Relaxed structures: MoSeTe

Sheets with different numbers of (0001) layers were taken from layered MoSeTe, stacked as in the bulk. Each sheet stands free in vacuum, and its atoms and in-plane lattice relaxed.

MoSeTe (P63mc), relaxed in r2SCAN+rVV10 (VASP):
{"group": "P6_3mc", "cell": {"a": 3.426, "c": 13.606}, "sites": [["Mo", "2b", "1/3", "2/3", 0.2562], ["Se", "2b", "1/3", "2/3", 0.8741], ["Te", "2b", "1/3", "2/3", 0.6197]]}

A sheet of MoSeTe (P63mc), 1 layer, relaxed in r2SCAN+rVV10 (VASP):
3
Lattice="3.4238 0 0 -1.7119 2.9651 0 0 0 16.4968" pbc="T T F"
Te 1.712 0.988 6.52
Mo 0 1.977 8.373
Se 1.712 0.988 9.98

A sheet of MoSeTe (P63mc), 2 layers, relaxed in r2SCAN+rVV10 (VASP):
6
Lattice="3.4246 0 0 -1.7123 2.9658 0 0 0 23.2444" pbc="T T F"
Te 1.712 0.989 6.474
Mo 0 1.977 8.326
Se 1.712 0.989 9.934
Te 0 1.977 13.313
Mo 1.712 0.989 15.168
Se 0 1.977 16.774

A sheet of MoSeTe (P63mc), 3 layers, relaxed in r2SCAN+rVV10 (VASP):
9
Lattice="3.4248 0 0 -1.7124 2.966 0 0 0 29.9921" pbc="T T F"
Te 1.712 0.989 6.427
Mo 0 1.977 8.279
Se 1.712 0.989 9.887
Te 0 1.977 13.267
Mo 1.712 0.989 15.12
Se 0 1.977 16.728
Te 1.712 0.989 20.108
Mo 0 1.977 21.963
Se 1.712 0.989 23.569
